Relaxed structures: Y3RhNi

Films of Y3RhNi with (010) faces were cut to different thicknesses. Each has the bulk's composition, and bare surfaces. Indices refer to the conventional cell of the ordered crystal (P21/m). The in-plane lattice was held at the bulk's, and all atoms relaxed.

Y3RhNi (P21/m), relaxed in r2SCAN+rVV10:
{"group": "P2_1/m", "cell": {"a": 7.362, "b": 3.972, "c": 8.218, "beta": 109.16}, "sites": [["Ni", "2e", 0.0541, 0.75, 0.579], ["Rh", "2e", 0.3636, 0.25, 0.1942], ["Y", "2e", 0.0963, 0.75, 0.2393], ["Y", "2e", 0.3048, 0.75, 0.9282], ["Y", "2e", 0.361, 0.25, 0.6021]]}

The (010) surface of Y3RhNi (P21/m), 3.9 Å film, relaxed in r2SCAN:
10
Lattice="8.2886 0.0082 0 -2.4149 6.9857 0 0 0 14.9663" pbc="T T F"
Y -0.559 4.242 6.118
Y 3.603 2.319 6.493
Y 6.794 0.08 6.585
Ni 1.123 6.341 6.8
Rh 0.638 2.32 7.481
Rh 5.236 4.674 7.486
Ni 4.75 0.653 8.166
Y -0.921 6.914 8.381
Y 2.271 4.675 8.473
Y 6.433 2.752 8.848

The (010) surface of Y3RhNi (P21/m), 3.9 Å film, relaxed in PBEsol:
10
Lattice="8.1398 -0.0016 0 -2.3797 6.9288 0 0 0 14.9663" pbc="T T F"
Y -0.584 4.203 6.11
Y 3.53 2.287 6.512
Y 6.673 0.111 6.585
Ni 1.091 6.282 6.778
Rh 0.63 2.295 7.478
Rh 5.13 4.632 7.488
Ni 4.67 0.645 8.189
Y -0.912 6.816 8.381
Y 2.23 4.64 8.455
Y 6.344 2.724 8.856

The (010) surface of Y3RhNi (P21/m), 3.9 Å film, relaxed in r2SCAN+rVV10:
10
Lattice="8.2176 -0.0091 0 -2.4088 6.9564 0 0 0 14.9663" pbc="T T F"
Y -0.57 4.222 6.107
Y 3.554 2.301 6.48
Y 6.737 0.077 6.572
Ni 1.107 6.301 6.796
Rh 0.631 2.305 7.48
Rh 5.178 4.643 7.486
Ni 4.702 0.646 8.17
Y -0.928 6.87 8.395
Y 2.255 4.646 8.487
Y 6.379 2.725 8.86

The (010) surface of Y3RhNi (P21/m), 5.9 Å film, relaxed in r2SCAN:
15
Lattice="8.2886 0.0082 0 -2.4149 6.9857 0 0 0 16.9325" pbc="T T F"
Y 0.053 4.301 5.63
Y 3.485 2.445 6.627
Ni 1.219 6.618 6.717
Y 4.111 6.725 6.673
Rh 0.72 2.34 7.084
Ni 4.722 0.784 8.466
Y 6.643 2.885 8.466
Y 1.807 4.716 8.466
Rh 4.613 4.702 8.466
Y -0.946 6.861 8.466
Rh 0.72 2.34 9.848
Ni 1.219 6.618 10.216
Y 3.485 2.445 10.306
Y 4.111 6.725 10.259
Y 0.053 4.301 11.303

The (010) surface of Y3RhNi (P21/m), 5.9 Å film, relaxed in PBEsol:
15
Lattice="8.1398 -0.0016 0 -2.3797 6.9288 0 0 0 16.9325" pbc="T T F"
Y 0.026 4.265 5.657
Y 3.443 2.431 6.647
Ni 1.165 6.549 6.691
Y 4.035 6.691 6.685
Rh 0.716 2.294 7.089
Ni 4.626 0.761 8.466
Y 6.535 2.849 8.466
Y 1.764 4.672 8.466
Rh 4.537 4.681 8.466
Y -0.937 6.786 8.466
Rh 0.716 2.294 9.843
Ni 1.165 6.549 10.241
Y 4.035 6.691 10.247
Y 3.443 2.431 10.285
Y 0.026 4.265 11.276

The (010) surface of Y3RhNi (P21/m), 5.9 Å film, relaxed in r2SCAN+rVV10:
15
Lattice="8.2176 -0.0091 0 -2.4088 6.9564 0 0 0 16.9325" pbc="T T F"
Y 0.023 4.272 5.629
Y 3.457 2.429 6.619
Ni 1.193 6.58 6.71
Y 4.08 6.706 6.664
Rh 0.703 2.308 7.087
Ni 4.675 0.767 8.466
Y 6.576 2.862 8.466
Y 1.785 4.689 8.466
Rh 4.58 4.688 8.466
Y -0.954 6.816 8.466
Rh 0.703 2.308 9.846
Ni 1.193 6.58 10.223
Y 3.457 2.429 10.313
Y 4.08 6.706 10.268
Y 0.023 4.272 11.304

The (010) surface of Y3RhNi (P21/m), 7.9 Å film, relaxed in r2SCAN:
20
Lattice="8.2886 0.0082 0 -2.4149 6.9857 0 0 0 18.8988" pbc="T T F"
Y -0.556 4.56 5.986
Y 4.031 2.432 6.634
Y 4.133 6.309 6.645
Rh 1.031 2.417 6.71
Ni 1.299 6.475 6.728
Rh 5.615 4.544 7.952
Y 1.698 0.348 8.394
Y 7.134 2.267 8.364
Ni 4.792 0.445 8.484
Y 1.687 4.406 8.563
Y 4.186 2.588 10.335
Ni 1.081 6.549 10.415
Y -1.261 4.727 10.535
Y 4.176 6.646 10.504
Rh 0.259 2.45 10.947
Ni 4.574 0.519 12.171
Rh 4.843 4.577 12.189
Y 1.74 0.685 12.254
Y 1.843 4.562 12.265
Y 6.429 2.434 12.913

The (010) surface of Y3RhNi (P21/m), 7.9 Å film, relaxed in PBEsol:
20
Lattice="8.1398 -0.0016 0 -2.3797 6.9288 0 0 0 18.8988" pbc="T T F"
Y -0.631 4.533 6.059
Y 4.027 6.312 6.644
Rh 0.967 2.407 6.739
Y 3.925 2.43 6.659
Ni 1.205 6.44 6.725
Rh 5.421 4.529 8.02
Y 1.648 0.371 8.432
Y 6.967 2.243 8.398
Ni 4.69 0.455 8.486
Y 1.678 4.386 8.551
Y 4.082 2.541 10.348
Ni 1.07 6.472 10.413
Y -1.207 4.684 10.501
Y 4.113 6.556 10.467
Rh 0.339 2.399 10.879
Ni 4.555 0.487 12.173
Y 1.835 4.497 12.24
Rh 4.793 4.52 12.16
Y 1.733 0.615 12.255
Y 6.391 2.394 12.84

The (010) surface of Y3RhNi (P21/m), 7.9 Å film, relaxed in r2SCAN+rVV10:
20
Lattice="8.2176 -0.0091 0 -2.4088 6.9564 0 0 0 18.8988" pbc="T T F"
Y -0.574 4.537 5.993
Y 3.972 2.422 6.613
Y 4.098 6.309 6.615
Rh 0.989 2.381 6.713
Ni 1.271 6.456 6.72
Rh 5.515 4.529 7.971
Y 1.672 0.345 8.406
Y 7.048 2.249 8.377
Ni 4.745 0.441 8.484
Y 1.691 4.392 8.551
Y 4.118 2.555 10.348
Ni 1.064 6.506 10.415
Y -1.239 4.699 10.522
Y 4.137 6.603 10.492
Rh 0.294 2.418 10.928
Ni 4.538 0.491 12.179
Rh 4.819 4.566 12.185
Y 1.711 0.639 12.284
Y 1.837 4.525 12.286
Y 6.383 2.41 12.906
